Relaxed structures: In6P3AsSb2

One point defect at a time was put into In6P3AsSb2: P vacancy (site 3 of 3); In vacancy (site 4 of 6); As-on-In antisite (site 4 of 6). The perfect cell has 24 atoms. Its lattice was held, and the atoms relaxed.

A neutral P vacancy (site 3 of 3) in In6P3AsSb2 (Pm), 24-atom cell, relaxed in r2SCAN (VASP):
23
Lattice="0 8.7056 0 -7.5454 -4.3528 -0.0076 0.0107 4.3528 10.6589" pbc="T T T"
In -7.521 0 0.061
In -3.772 2.242 0.063
In -3.772 6.464 0.063
P -2.481 0 0.668
P -2.49 4.353 0.909
As -6.247 -2.157 1.031
As -6.247 2.157 1.031
In -2.229 8.706 3.178
In -2.685 4.353 3.478
In -6.093 2.12 3.725
In -6.093 6.586 3.725
Sb -1.256 2.199 4.522
P -5.048 4.353 4.483
Sb -1.256 6.507 4.522
In -5.411 0 6.306
In -5.097 4.353 7.094
In -1.213 6.55 7.361
In -1.213 10.861 7.361
Sb -3.942 1.968 7.909
Sb -3.942 6.737 7.909
P -7.515 0 7.982
P -7.511 4.353 8.115
In -7.433 8.706 10.629

A neutral P vacancy (site 3 of 3) in In6P3AsSb2 (Pm), 24-atom cell, relaxed in PBEsol (VASP):
23
Lattice="0 8.6531 0 -7.5127 -4.3265 -0.009 0.0127 4.3265 10.6124" pbc="T T T"
In -7.477 0 0.064
In -3.743 2.234 0.068
In -3.743 6.419 0.068
P -2.461 0 0.64
P -2.461 4.327 0.918
As -6.211 -2.145 1.039
As -6.211 2.145 1.039
In -2.287 0 3.161
In -2.661 4.327 3.481
In -6.062 2.111 3.723
In -6.062 6.542 3.723
Sb -1.254 2.168 4.515
P -5.016 4.327 4.482
Sb -1.254 6.485 4.515
In -5.469 0 6.109
In -5.038 4.327 7.082
In -1.214 6.515 7.348
In -1.214 10.791 7.348
P -7.464 0 7.929
Sb -3.939 1.874 7.873
Sb -3.939 6.779 7.873
P -7.448 4.327 8.083
In -7.385 8.653 10.579

A neutral In vacancy (site 4 of 6) in In6P3AsSb2 (Pm), 24-atom cell, spin-polarized, relaxed in r2SCAN (VASP):
23
Lattice="0 8.7056 0 -7.5454 -4.3528 -0.0076 0.0107 4.3528 10.6589" pbc="T T T"
In -0.094 0.03 0.048
In -0.094 4.323 0.048
In -3.843 2.176 0.123
In -3.922 6.529 0.283
P -2.604 0.003 0.906
As -6.384 2.176 0.896
P -2.604 4.35 0.906
As -6.515 -2.176 1.186
In -2.649 0.124 3.499
In -6.129 2.176 3.549
In -2.649 4.229 3.499
Sb -0.623 2.176 4.116
P -5.085 -0.01 4.341
P -5.085 4.363 4.341
Sb -1.252 6.529 4.421
In -5.137 0.058 6.886
In -5.137 4.295 6.886
In -0.957 10.882 7.083
In -1.105 6.529 7.218
P -7.466 0.023 8.048
Sb -3.672 2.176 8.036
P -7.466 4.329 8.048
Sb -3.797 6.529 7.981

A neutral In vacancy (site 4 of 6) in In6P3AsSb2 (Pm), 24-atom cell, spin-polarized, relaxed in PBEsol (VASP):
23
Lattice="0 8.6531 0 -7.5127 -4.3265 -0.009 0.0127 4.3265 10.6124" pbc="T T T"
In -0.096 0.041 0.055
In -3.834 2.163 0.122
In -0.096 4.285 0.055
In -3.911 6.49 0.291
P -2.594 0.008 0.907
As -6.369 2.163 0.901
P -2.594 4.318 0.907
As -6.491 -2.163 1.232
In -2.64 0.164 3.494
In -2.64 4.163 3.494
In -6.099 2.163 3.552
Sb -0.466 2.163 4.064
P -5.11 -0.062 4.295
P -5.11 4.388 4.295
Sb -1.264 6.49 4.394
In -5.12 0.063 6.838
In -5.12 4.264 6.838
In -0.946 10.816 7.037
In -1.094 6.49 7.184
Sb -3.783 6.49 7.939
P -7.428 0.024 8.019
Sb -3.65 2.163 7.996
P -7.428 4.302 8.019

A neutral As-on-In antisite (site 4 of 6) in In6P3AsSb2 (Pm), 24-atom cell, spin-polarized, relaxed in r2SCAN (VASP):
24
Lattice="0 8.7056 0 -7.5454 -4.3528 -0.0076 0.0107 4.3528 10.6589" pbc="T T T"
In -0.057 -0.006 0.024
In -0.057 4.359 0.024
In -3.776 2.176 0.098
In -3.762 6.529 0.142
As -6.329 -2.176 0.934
P -2.542 0.012 0.89
As -6.316 2.176 0.869
P -2.542 4.341 0.89
In -2.644 0.026 3.469
In -6.223 2.176 3.494
In -2.644 4.327 3.469
As -6.063 6.529 3.505
P -5.061 0.078 4.359
Sb -1.093 2.176 4.398
P -5.061 4.275 4.359
Sb -1.281 6.529 4.462
In -5.151 0.033 6.947
In -5.151 4.32 6.947
In -1.128 6.529 7.25
In -1.036 10.882 7.227
Sb -3.731 2.176 7.993
Sb -3.813 6.529 7.969
P -7.492 0.022 8.061
P -7.492 4.331 8.061

A neutral As-on-In antisite (site 4 of 6) in In6P3AsSb2 (Pm), 24-atom cell, spin-polarized, relaxed in PBEsol (VASP):
24
Lattice="0 8.6531 0 -7.5127 -4.3265 -0.009 0.0127 4.3265 10.6124" pbc="T T T"
In -0.05 -0.003 0.027
In -0.05 4.33 0.027
In -3.747 2.163 0.094
In -3.738 6.49 0.136
As -6.289 -2.163 0.942
P -2.521 0.011 0.882
As -6.276 2.163 0.861
P -2.521 4.315 0.882
In -2.635 0.018 3.45
In -2.635 4.308 3.45
In -6.19 2.163 3.475
As -6.056 6.49 3.506
P -5.045 0.056 4.328
P -5.045 4.271 4.328
Sb -1.115 2.163 4.39
Sb -1.266 6.49 4.447
In -5.134 0.026 6.907
In -5.134 4.3 6.907
In -1.117 6.49 7.222
In -1.04 10.816 7.204
Sb -3.791 6.49 7.931
P -7.457 0.021 8.028
Sb -3.726 2.163 7.951
P -7.457 4.306 8.028
